Relaxed structures: In3SbTe6

In In3SbTe6, one Te atom in 24 (site 1 of 6) was replaced by Se or I. All runs used one cell of 40 atoms, in which the atoms and the lattice relaxed.

In3SbTe6 (P21/m), relaxed in r2SCAN+D4:
{"group": "P2_1/m", "cell": {"a": 12.496, "b": 4.244, "c": 13.887, "beta": 115.98}, "sites": [["In", "2e", 0.0474, 0.75, 0.3329], ["In", "2e", 0.2991, 0.75, 0.0629], ["In", "2e", 0.3496, 0.25, 0.31], ["Sb", "2e", 0.2564, 0.75, 0.7583], ["Te", "2e", 0.0592, 0.75, 0.815], ["Te", "2e", 0.1321, 0.25, 0.5943], ["Te", "2e", 0.1575, 0.25, 0.1032], ["Te", "2e", 0.2943, 0.75, 0.4333], ["Te", "2e", 0.3653, 0.25, 0.9472], ["Te", "2e", 0.4954, 0.75, 0.2751]]}

Se substituting for Te (site 1 of 6) in In3SbTe6 (P21/m), 1 in 24, relaxed in r2SCAN+D3(BJ):
40
Lattice="0 8.4617 0 -12.3821 0 0.0905 6.327 -4.2309 12.3432" pbc="T T T"
Te -4.858 3.173 0.682
Te -4.835 7.404 0.664
In -9.097 3.173 0.809
In -9.097 7.404 0.826
Te -11.095 1.066 1.333
Te -11.095 5.28 1.333
Te -1.881 1.06 2.328
Te -1.881 5.286 2.328
Sb -4.69 1.057 3.028
Sb -4.69 5.289 3.028
Te -7.901 3.173 3.449
Te -7.898 -1.058 3.457
In -9.927 1.062 3.908
In -9.927 5.285 3.908
In -1.443 -1.058 4.169
In -1.446 3.173 4.178
Te -4.124 -1.058 5.076
Te -4.131 3.173 5.075
Te 1.049 -1.058 5.379
Te 1.048 3.173 5.389
Te -7.074 1.046 7.073
Te -7.074 5.3 7.073
Te -1.954 1.058 7.361
Te -1.954 5.288 7.361
In -4.609 1.007 8.336
In -4.609 5.339 8.336
In 3.87 -1.058 8.53
In 3.872 3.173 8.523
Te 1.842 1.053 8.977
Te 1.842 5.294 8.977
Sb -1.46 -1.058 9.438
Sb -1.367 3.173 9.383
Se -4.102 -1.058 9.969
Te -4.175 3.173 10.133
Te 5.072 -1.058 11.079
Te 5.039 3.173 11.09
In 3.053 -3.147 11.606
In 3.053 1.031 11.606
Te -1.224 -3.171 11.739
Te -1.224 1.056 11.739

Se substituting for Te (site 1 of 6) in In3SbTe6 (P21/m), 1 in 24, relaxed in rVV10:
40
Lattice="0 8.6612 0 -12.4751 0 0.2019 6.2637 -4.3306 12.3688" pbc="T T T"
Te -4.95 3.248 0.646
Te -4.923 7.579 0.641
In -9.208 3.248 0.899
In -9.181 7.579 0.957
Te -11.239 1.086 1.444
Te -11.239 5.41 1.444
Te -1.941 1.088 2.36
Te -1.941 5.408 2.36
Sb -4.832 1.079 3.096
Sb -4.832 5.417 3.096
Te -7.946 -1.083 3.638
Te -7.956 3.248 3.595
In -10.036 1.091 4.081
In -10.036 5.405 4.081
In -1.503 -1.083 4.233
In -1.513 3.248 4.251
Te -4.249 -1.083 5.168
Te -4.262 3.248 5.173
Te 1.033 -1.083 5.488
Te 1.032 3.248 5.502
Te -7.212 1.072 7.096
Te -7.212 5.423 7.096
Te -1.997 1.08 7.405
Te -1.997 5.415 7.405
In -4.709 1.03 8.422
In -4.709 5.466 8.422
In 3.827 -1.083 8.486
In 3.821 3.248 8.48
Te 1.734 1.071 8.948
Te 1.734 5.425 8.948
Sb -1.475 -1.083 9.503
Sb -1.383 3.248 9.462
Se -4.198 -1.083 10.094
Te -4.273 3.248 10.248
Te 5.078 -1.083 11.089
Te 5.019 3.248 11.114
In 2.998 -3.214 11.62
In 2.998 1.049 11.62
Te -1.276 -3.254 11.902
Te -1.276 1.088 11.902

Se substituting for Te (site 1 of 6) in In3SbTe6 (P21/m), 1 in 24, relaxed in r2SCAN+D4:
40
Lattice="0 8.4708 0 -12.4417 0 0.0702 6.3784 -4.2354 12.4372" pbc="T T T"
Te -4.876 3.177 0.683
Te -4.852 7.412 0.669
In -9.129 3.177 0.807
In -9.127 7.412 0.823
Te -11.131 1.066 1.323
Te -11.131 5.287 1.323
Te -1.875 1.062 2.328
Te -1.875 5.291 2.328
Sb -4.681 1.058 3.034
Sb -4.681 5.295 3.034
Te -7.943 -1.059 3.464
Te -7.945 3.177 3.454
In -9.976 1.063 3.905
In -9.976 5.29 3.905
In -1.44 -1.059 4.17
In -1.441 3.177 4.18
Te -4.119 -1.059 5.085
Te -4.124 3.177 5.086
Te 1.046 -1.059 5.392
Te 1.048 3.177 5.402
Te -7.082 1.047 7.134
Te -7.082 5.306 7.134
Te -1.966 1.059 7.424
Te -1.966 5.294 7.424
In -4.62 1.01 8.404
In -4.62 5.343 8.404
In 3.911 -1.059 8.609
In 3.915 3.177 8.601
Te 1.88 1.055 9.044
Te 1.88 5.298 9.044
Sb -1.479 -1.059 9.507
Sb -1.384 3.177 9.451
Se -4.118 -1.059 10.038
Te -4.189 3.177 10.206
Te 5.099 -1.059 11.164
Te 5.067 3.177 11.175
In 3.075 -3.151 11.684
In 3.075 1.033 11.684
Te -1.216 -3.174 11.811
Te -1.216 1.056 11.811

Se substituting for Te (site 1 of 6) in In3SbTe6 (P21/m), 1 in 24, relaxed in HSE06+D3(BJ):
40
Lattice="0 8.363 0 -11.9986 0 0.1495 6.0683 -4.1815 11.8074" pbc="T T T"
In -8.887 3.136 0.741
Te -4.75 3.136 0.672
Te -4.73 7.318 0.655
In -8.862 7.318 0.797
Te -10.835 1.048 1.309
Te -10.835 5.224 1.309
Te -1.908 1.048 2.316
Te -1.908 5.224 2.316
Sb -4.713 1.046 2.965
Sb -4.713 5.226 2.965
Te -7.62 3.136 3.321
Te -7.609 -1.045 3.359
In -9.614 1.052 3.836
In -9.614 5.22 3.836
In -1.447 -1.045 4.137
In -1.452 3.136 4.149
Te -4.128 -1.045 4.976
Te -4.137 3.136 4.978
Te 1.062 -1.045 5.26
Te 1.061 3.136 5.276
Te -6.959 1.039 6.707
Te -6.959 5.233 6.707
Te -1.837 1.045 6.983
Te -1.837 5.228 6.983
In -4.487 0.983 7.914
In -4.487 5.29 7.914
In 3.679 -1.045 8.112
In 3.673 3.136 8.108
Te 1.674 1.034 8.609
Te 1.674 5.238 8.609
Sb -1.295 -1.045 9.013
Sb -1.218 3.136 8.98
Se -3.943 -1.045 9.54
Te -4.022 3.136 9.672
Te 4.946 -1.045 10.608
Te 4.898 3.136 10.628
In 2.956 -3.108 11.165
In 2.956 1.017 11.165
Te -1.19 -3.14 11.274
Te -1.19 1.049 11.274

I substituting for Te (site 1 of 6) in In3SbTe6 (P21/m), 1 in 24, relaxed in r2SCAN+D3(BJ):
40
Lattice="0 8.4278 0 -12.5311 0 0.2078 6.282 -4.2139 12.1464" pbc="T T T"
In -9.325 3.16 0.798
Te -5.039 7.374 0.839
Te -5.074 3.16 0.866
In -9.263 7.374 0.857
Te -11.268 1.031 1.339
Te -11.268 5.29 1.339
Te -2.002 1.031 2.614
Te -2.002 5.289 2.614
Sb -4.865 1.039 3.022
Sb -4.865 5.282 3.022
Te -8.058 3.16 3.411
Te -8.024 -1.053 3.456
In -10.074 1.06 3.916
In -10.074 5.261 3.916
In -1.565 3.16 4.492
In -1.604 -1.053 4.583
Te -4.414 -1.053 5.257
Te 1.14 -1.053 5.279
Te -4.332 3.16 5.276
Te 1.114 3.16 5.294
Te -7.442 1.021 7.061
Te -7.442 5.3 7.061
Te -1.692 0.981 7.272
Te -1.692 5.34 7.272
In -4.595 1.11 7.577
In -4.595 5.211 7.577
In 3.926 3.16 8.403
In 3.837 -1.053 8.499
Te 1.742 1.05 8.978
Te 1.742 5.271 8.978
Sb -0.648 -1.053 9.251
Sb -1.493 3.16 9.331
I -4.431 -1.053 9.573
Te -4.332 3.16 9.625
Te 4.95 3.16 11.037
Te 4.906 -1.053 11.129
Te -1.426 -3.112 11.538
Te -1.426 1.005 11.538
In 2.996 -3.161 11.595
In 2.996 1.054 11.595

I substituting for Te (site 1 of 6) in In3SbTe6 (P21/m), 1 in 24, relaxed in rVV10:
40
Lattice="0 8.6541 0 -12.5773 0 0.2714 6.2461 -4.3271 12.3029" pbc="T T T"
Te -5.123 3.245 0.8
Te -5.095 7.572 0.838
In -9.356 3.245 0.906
In -9.342 7.572 0.954
Te -11.377 1.076 1.457
Te -11.377 5.415 1.457
Te -2.016 1.122 2.535
Te -2.016 5.369 2.535
Sb -4.945 1.044 3.088
Sb -4.945 5.446 3.088
Te -8.05 -1.082 3.611
Te -8.058 3.245 3.572
In -10.137 1.096 4.09
In -10.137 5.395 4.09
In -1.583 -1.082 4.384
In -1.608 3.245 4.52
Te -4.367 -1.082 5.271
Te -4.41 3.245 5.35
Te 1.072 -1.082 5.428
Te 1.091 3.245 5.459
Te -7.473 1.03 7.127
Te -7.473 5.46 7.127
Te -1.753 1.028 7.425
Te -1.753 5.463 7.425
In -4.657 1.197 7.852
In -4.657 5.294 7.852
In 3.873 3.245 8.43
In 3.817 -1.082 8.552
Te 1.657 1.049 9.027
Te 1.657 5.441 9.027
Sb -0.783 -1.082 9.457
Sb -1.48 3.245 9.5
I -4.399 -1.082 9.851
Te -4.395 3.245 9.968
Te 4.956 3.245 11.127
Te 4.945 -1.082 11.207
In 2.956 -3.221 11.704
In 2.956 1.058 11.704
Te -1.419 -3.214 11.845
Te -1.419 1.051 11.845

I substituting for Te (site 1 of 6) in In3SbTe6 (P21/m), 1 in 24, relaxed in r2SCAN+D4:
40
Lattice="0 8.4368 0 -12.591 0 0.1863 6.3341 -4.2184 12.2216" pbc="T T T"
In -9.361 3.164 0.784
Te -5.096 3.164 0.878
In -9.286 7.382 0.855
Te -5.063 7.382 0.856
Te -11.303 1.029 1.315
Te -11.303 5.299 1.315
Te -2.001 1.021 2.625
Te -2.001 5.307 2.625
Sb -4.858 1.041 3.035
Sb -4.858 5.286 3.035
Te -8.11 3.164 3.41
Te -8.072 -1.055 3.467
In -10.13 1.061 3.901
In -10.13 5.266 3.901
In -1.563 3.164 4.479
In -1.611 -1.055 4.62
Te -4.424 -1.055 5.277
Te 1.143 -1.055 5.285
Te -4.318 3.164 5.302
Te 1.107 3.164 5.3
Te -7.448 1.024 7.109
Te -7.448 5.303 7.109
Te -1.689 0.975 7.318
Te -1.689 5.353 7.318
In -4.596 1.107 7.613
In -4.596 5.221 7.613
In 3.971 3.164 8.47
In 3.881 -1.055 8.562
Te 1.777 1.052 9.021
Te 1.777 5.276 9.021
Sb -0.632 -1.055 9.287
Sb -1.504 3.164 9.385
I -4.454 -1.055 9.616
Te -4.341 3.164 9.66
Te 4.973 3.164 11.115
Te 4.925 -1.055 11.204
In 3.01 -3.167 11.65
Te -1.412 -3.115 11.586
Te -1.412 1.006 11.586
In 3.01 1.057 11.65

I substituting for Te (site 1 of 6) in In3SbTe6 (P21/m), 1 in 24, relaxed in HSE06+D3(BJ):
40
Lattice="0 8.34 0 -12.1071 0 0.2919 5.9804 -4.17 11.6925" pbc="T T T"
In -9.042 3.128 0.848
Te -4.902 3.128 0.778
In -9.064 7.298 0.84
Te -4.87 7.298 0.768
Te -10.983 1.04 1.424
Te -10.983 5.215 1.424
Te -1.997 1.092 2.512
Te -1.997 5.163 2.512
Sb -4.862 1.008 2.931
Sb -4.862 5.247 2.931
Te -7.714 -1.043 3.362
Te -7.714 3.128 3.377
In -9.705 1.047 3.944
In -9.705 5.208 3.944
In -1.532 -1.043 4.298
In -1.552 3.128 4.486
Te -4.271 -1.043 5.079
Te -4.334 3.128 5.093
Te 1.091 -1.043 5.222
Te 1.132 3.128 5.241
Te -7.293 0.991 6.76
Te -7.293 5.264 6.76
Te -1.684 1.001 7.008
Te -1.684 5.254 7.008
In -4.525 1.133 7.374
In -4.525 5.122 7.374
In 3.657 3.128 8.002
In 3.59 -1.043 8.129
Te 1.553 1.034 8.68
Te 1.553 5.221 8.68
Sb -0.767 -1.043 9.032
Sb -1.365 3.128 9.008
I -4.21 -1.043 9.31
Te -4.205 3.128 9.413
Te 4.8 3.128 10.576
Te 4.786 -1.043 10.668
Te -1.428 -3.093 11.233
In 2.901 -3.117 11.213
Te -1.428 1.008 11.233
In 2.901 1.032 11.213
